Relaxed structures: V5Co

In V5Co, a fraction x of the Co atoms was replaced by Ni. Every composition used one cell of 12 atoms with 2 of these sites, and the atoms and the lattice relaxed.

V5Co (P2/m), relaxed in r2SCAN (our DFT code):
{"group": "P2/m", "cell": {"a": 2.945, "b": 4.144, "c": 6.345, "beta": 103.38}, "sites": [["Co", "1e", 0.5, 0.5, 0], ["V", "1a", 0, 0, 0], ["V", "2m", 0.3343, 0, 0.6689], ["V", "2n", 0.1633, 0.5, 0.3266]]}

V5Co (P2/m), relaxed in PBEsol (our DFT code):
{"group": "P2/m", "cell": {"a": 2.929, "b": 4.118, "c": 6.294, "beta": 103.43}, "sites": [["Co", "1e", 0.5, 0.5, 0], ["V", "1a", 0, 0, 0], ["V", "2m", 0.3344, 0, 0.6689], ["V", "2n", 0.1635, 0.5, 0.3269]]}

V5Co (P2/m), relaxed in BEEF-vdW (VASP):
{"group": "P2/m", "cell": {"a": 2.97, "b": 4.175, "c": 6.381, "beta": 103.44}, "sites": [["Co", "1e", 0.5, 0.5, 0], ["V", "1a", 0, 0, 0], ["V", "2m", 0.3342, 0, 0.6685], ["V", "2n", 0.1636, 0.5, 0.3274]]}

V5Co (P2/m), relaxed in r2SCAN+rVV10 (our DFT code):
{"group": "P2/m", "cell": {"a": 2.936, "b": 4.137, "c": 6.327, "beta": 103.38}, "sites": [["Co", "1e", 0.5, 0.5, 0], ["V", "1a", 0, 0, 0], ["V", "2m", 0.3343, 0, 0.6689], ["V", "2n", 0.1633, 0.5, 0.3266]]}

V5Co (P2/m), relaxed in HSE06 (our DFT code):
{"group": "P2/m", "cell": {"a": 2.907, "b": 4.094, "c": 6.397, "beta": 103.11}, "sites": [["Co", "1e", 0.5, 0.5, 0], ["V", "1a", 0, 0, 0], ["V", "2m", 0.335, 0, 0.6699], ["V", "2n", 0.1639, 0.5, 0.3277]]}

V5Co (P2/m), relaxed in HSEsol (our DFT code):
{"group": "P2/m", "cell": {"a": 2.883, "b": 4.062, "c": 6.333, "beta": 103.13}, "sites": [["Co", "1e", 0.5, 0.5, 0], ["V", "1a", 0, 0, 0], ["V", "2m", 0.3349, 0, 0.6699], ["V", "2n", 0.1637, 0.5, 0.3273]]}

V10CoNi (C2/m), relaxed in PBEsol (our DFT code):
{"group": "C2/m", "cell": {"a": 5.908, "b": 8.259, "c": 6.268, "beta": 103.7}, "sites": [["Co", "2b", 0, 0.5, 0], ["Ni", "2a", 0, 0, 0], ["V", "4e", 0.25, 0.25, 0], ["V", "4i", 0.1652, 0.5, 0.672], ["V", "4i", 0.1706, 0, 0.6709], ["V", "8j", 0.0826, 0.2494, 0.3306]]}

V10CoNi (C2/m), relaxed in BEEF-vdW (VASP):
{"group": "C2/m", "cell": {"a": 5.99, "b": 8.378, "c": 6.356, "beta": 103.7}, "sites": [["Co", "2b", 0, 0.5, 0], ["Ni", "2a", 0, 0, 0], ["V", "4e", 0.25, 0.25, 0], ["V", "4i", 0.165, 0.5, 0.6716], ["V", "4i", 0.1705, 0, 0.6704], ["V", "8j", 0.0827, 0.2494, 0.331]]}

V10CoNi (C2/m), relaxed in r2SCAN+rVV10 (our DFT code):
{"group": "C2/m", "cell": {"a": 5.932, "b": 8.293, "c": 6.295, "beta": 103.69}, "sites": [["Co", "2b", 0, 0.5, 0], ["Ni", "2a", 0, 0, 0], ["V", "4e", 0.25, 0.25, 0], ["V", "4i", 0.1653, 0.5, 0.6725], ["V", "4i", 0.1709, 0, 0.6714], ["V", "8j", 0.0826, 0.2494, 0.3307]]}

V10CoNi (C2/m), relaxed in HSE06 (our DFT code):
{"group": "C2/m", "cell": {"a": 5.91, "b": 8.205, "c": 6.342, "beta": 103.74}, "sites": [["Co", "2b", 0, 0.5, 0], ["Ni", "2a", 0, 0, 0], ["V", "4e", 0.25, 0.25, 0], ["V", "4i", 0.1644, 0.5, 0.6718], ["V", "4i", 0.1717, 0, 0.6709], ["V", "8j", 0.082, 0.2492, 0.3296]]}

V10CoNi (C2/m), relaxed in HSEsol (our DFT code):
{"group": "C2/m", "cell": {"a": 5.855, "b": 8.145, "c": 6.283, "beta": 103.79}, "sites": [["Co", "2b", 0, 0.5, 0], ["Ni", "2a", 0, 0, 0], ["V", "4e", 0.25, 0.25, 0], ["V", "4i", 0.1647, 0.5, 0.6722], ["V", "4i", 0.1718, 0, 0.6713], ["V", "8j", 0.082, 0.2493, 0.3296]]}

V5Ni (P2/m), relaxed in PBEsol (our DFT code):
{"group": "P2/m", "cell": {"a": 2.977, "b": 4.149, "c": 6.226, "beta": 103.73}, "sites": [["Ni", "1e", 0.5, 0.5, 0], ["V", "1a", 0, 0, 0], ["V", "2m", 0.3348, 0, 0.6699], ["V", "2n", 0.1653, 0.5, 0.3307]]}

V5Ni (P2/m), relaxed in BEEF-vdW (VASP):
{"group": "P2/m", "cell": {"a": 3.019, "b": 4.211, "c": 6.315, "beta": 103.75}, "sites": [["Ni", "1e", 0.5, 0.5, 0], ["V", "1a", 0, 0, 0], ["V", "2m", 0.3345, 0, 0.6693], ["V", "2n", 0.1656, 0.5, 0.3313]]}

V5Ni (P2/m), relaxed in r2SCAN+rVV10 (our DFT code):
{"group": "P2/m", "cell": {"a": 2.99, "b": 4.173, "c": 6.245, "beta": 103.83}, "sites": [["Ni", "1e", 0.5, 0.5, 0], ["V", "1a", 0, 0, 0], ["V", "2m", 0.3348, 0, 0.6698], ["V", "2n", 0.1651, 0.5, 0.3302]]}
